Relaxed structures: SnSe2

In SnSe2, one Se atom in 18 was replaced by As, Br or I. All runs used one cell of 27 atoms, in which the atoms and the lattice relaxed.

As substituting for Se in SnSe2 (P-3m1), 1 in 18, relaxed in PBE+D3(BJ) (VASP):
{"group": "R3m", "cell": {"a": 11.654, "c": 17.134}, "sites": [["As", "3a", 0, 0, 0.9926], ["Se", "3a", 0, 0, 0.3084], ["Se", "3a", 0, 0, 0.6447], ["Se", "9b", 0.2179, 0.1089, 0.8011], ["Se", "9b", 0.2202, 0.4404, 0.7938], ["Se", "9b", 0.2203, 0.1101, 0.4604], ["Se", "18c", 0.009, 0.3347, 0.3137], ["Sn", "9b", 0.1103, 0.2205, 0.898], ["Sn", "9b", 0.1109, 0.2218, 0.5536], ["Sn", "9b", 0.1111, 0.5555, 0.8837]]}

Br substituting for Se in SnSe2 (P-3m1), 1 in 18, relaxed in PBE+D3(BJ) (VASP):
{"group": "R3m", "cell": {"a": 11.612, "c": 17.632}, "sites": [["Br", "3a", 0, 0, 0.9803], ["Se", "3a", 0, 0, 0.3147], ["Se", "3a", 0, 0, 0.6469], ["Se", "9b", 0.2137, 0.1068, 0.1309], ["Se", "9b", 0.221, 0.1105, 0.4671], ["Se", "9b", 0.2215, 0.4429, 0.4639], ["Se", "18c", 0.0035, 0.3362, 0.6467], ["Sn", "9b", 0.1003, 0.5501, 0.5488], ["Sn", "9b", 0.1101, 0.555, 0.8916], ["Sn", "9b", 0.1109, 0.2218, 0.5569]]}

I substituting for Se in SnSe2 (P-3m1), 1 in 18, relaxed in PBE+D3(BJ) (VASP):
{"group": "R3m", "cell": {"a": 11.601, "c": 18.099}, "sites": [["I", "3a", 0, 0, 0.9893], ["Se", "3a", 0, 0, 0.3118], ["Se", "3a", 0, 0, 0.6434], ["Se", "9b", 0.2149, 0.1075, 0.1337], ["Se", "9b", 0.2212, 0.4424, 0.4653], ["Se", "9b", 0.2217, 0.4433, 0.1348], ["Se", "18c", 0.0015, 0.3335, 0.6442], ["Sn", "9b", 0.1006, 0.5503, 0.5489], ["Sn", "9b", 0.1094, 0.5547, 0.8918], ["Sn", "9b", 0.1109, 0.2218, 0.5557]]}
